Computed properties of Sr2YScAg2S2Se4 (C2/m)

This crystal was modelled from SrYAgSSe2 (Cmcm) by replacing 50% of the Y by Sc in an ordered pattern.

Method
r2SCAN: meta-GGA DFT (VASP), gave the structure
HSE06: hybrid DFT (VASP), at the r2SCAN geometry
PBEsol: plane-wave DFT (VASP), relaxed for itself

Computing times, on virtual CPUs of a shared Intel Xeon server
Method | k-points | One run
r2SCAN (VASP) | 7×7×3 | 4.5 min on 12 CPUs
PBEsol (VASP) | 7×7×3 | 4.8 min on 2 CPUs
LAK (VASP) | 7×7×3 | 10 min on 4 CPUs
MN15-L (VASP) | 7×7×3 | 18 min on 16 CPUs
HSE06 (VASP) | 4×4×2 | 40 min on 16 CPUs
One run is the wall time to compute the 12-atom cell from scratch, at fixed geometry with those k-points, plus any analysis of its bands, orbitals and charges, which differs between methods.

The formation energy's elemental references include the S8 molecule.

Structure
data_Sr2YScAg2S2Se4
_symmetry_space_group_name_H-M 'C2/m'
_symmetry_Int_Tables_number 12
_cell_length_a 13.561
_cell_length_b 4.11
_cell_length_c 10.283
_cell_angle_alpha 90
_cell_angle_beta 90.45
_cell_angle_gamma 90
loop_
_atom_site_label
_atom_site_fract_x
_atom_site_fract_y
_atom_site_fract_z
S1 0.0809 0 0.2432
Se1 0.3635 0 0.0448
Se2 0.3553 0 0.446
Sr1 0.7433 0 0.2442
Sc1 0 0 0
Y1 0 0 0.5
Ag1 0.4741 0 0.2503

Properties
Band gap (eV): r2SCAN gives 1.53, HSE06 gives 2.12, PBEsol gives 1.05
Formation energy (eV/atom): r2SCAN gives −1.728, PBEsol gives −1.526
Volume per atom (Å³): r2SCAN gives 23.88, PBEsol gives 22.84
Bulk modulus (GPa): r2SCAN gives 55, PBEsol gives 57

In r2SCAN the gap is indirect; the valence edge is mainly Se p, S p and Ag d; the conduction edge is mainly Sc d. Local-orbital BLYP in the program SIESTA disagrees on the volume per atom, giving 25.92 Å³. The hybrid DD-r2SCANH in the program VASP has no result, as it needs a permittivity, and no sound one was reached.

Stability
At 0 K, PBEsol finds no imaginary vibration at the zone centre.